Relaxed structures: InGaS2

A second layer was laid on a sheet of InGaS2, in different stackings. The atoms and the in-plane lattice relaxed, and the threefold axis kept the layers from sliding.

A sheet of InGaS2, two layers, parallel, S over Ga, relaxed in PBE+D3(BJ) (VASP):
8
Lattice="3.7231 0 0 -1.8615 3.2243 0 0 0 25.8923" pbc="T T F"
S 0 0 6.51
In 0 2.15 7.789
Ga 0 2.15 10.416
S 0 0 11.45
S 0 2.15 14.43
In 1.862 1.075 15.703
Ga 1.862 1.075 18.33
S 0 2.15 19.37
